Relaxed structures: Ta2Sn3S3Se7

In Ta2Sn3S3Se7, every Ta atom was replaced by Nb or W. Each began in the structure of Ta2Sn3S3Se7, and the atoms and the lattice relaxed within its symmetry.

Ta2Sn3S3Se7 (P3m1), relaxed in rev-vdW-DF2 (VASP):
{"group": "P3m1", "cell": {"a": 3.665, "c": 30.417}, "sites": [["S", "1b", "1/3", "2/3", 0.8472], ["S", "1c", "2/3", "1/3", 0.3451], ["S", "1c", "2/3", "1/3", 0.7549], ["Se", "1b", "1/3", "2/3", 0.0522], ["Se", "1b", "1/3", "2/3", 0.2524], ["Se", "1b", "1/3", "2/3", 0.4491], ["Se", "1b", "1/3", "2/3", 0.6594], ["Se", "1c", "2/3", "1/3", 0.1485], ["Se", "1c", "2/3", "1/3", 0.55], ["Se", "1c", "2/3", "1/3", 0.9428], ["Sn", "1a", 0, 0, 0.3946], ["Sn", "1a", 0, 0, 0.6048], ["Sn", "1a", 0, 0, 0.9974], ["Ta", "1a", 0, 0, 0.2005], ["Ta", "1a", 0, 0, 0.8011]]}

Nb2Sn3S3Se7 (P3m1), relaxed in rev-vdW-DF2 (VASP):
{"group": "P3m1", "cell": {"a": 3.669, "c": 30.227}, "sites": [["Nb", "1a", 0, 0, 0.2002], ["Nb", "1a", 0, 0, 0.8013], ["S", "1b", "1/3", "2/3", 0.848], ["S", "1c", "2/3", "1/3", 0.3444], ["S", "1c", "2/3", "1/3", 0.7546], ["Se", "1b", "1/3", "2/3", 0.0526], ["Se", "1b", "1/3", "2/3", 0.2527], ["Se", "1b", "1/3", "2/3", 0.4489], ["Se", "1b", "1/3", "2/3", 0.6602], ["Se", "1c", "2/3", "1/3", 0.1477], ["Se", "1c", "2/3", "1/3", 0.5502], ["Se", "1c", "2/3", "1/3", 0.9425], ["Sn", "1a", 0, 0, 0.3942], ["Sn", "1a", 0, 0, 0.6053], ["Sn", "1a", 0, 0, 0.9974]]}

W2Sn3S3Se7 (P3m1), unstable to distortion according to a learned potential, relaxed in rev-vdW-DF2 (VASP):
{"group": "P3m1", "cell": {"a": 3.632, "c": 30.188}, "sites": [["S", "1b", "1/3", "2/3", 0.8464], ["S", "1c", "2/3", "1/3", 0.3435], ["S", "1c", "2/3", "1/3", 0.7569], ["Se", "1b", "1/3", "2/3", 0.0523], ["Se", "1b", "1/3", "2/3", 0.2506], ["Se", "1b", "1/3", "2/3", 0.449], ["Se", "1b", "1/3", "2/3", 0.662], ["Se", "1c", "2/3", "1/3", 0.1487], ["Se", "1c", "2/3", "1/3", 0.5511], ["Se", "1c", "2/3", "1/3", 0.9413], ["Sn", "1a", 0, 0, 0.3938], ["Sn", "1a", 0, 0, 0.6066], ["Sn", "1a", 0, 0, 0.9966], ["W", "1a", 0, 0, 0.1997], ["W", "1a", 0, 0, 0.8016]]}
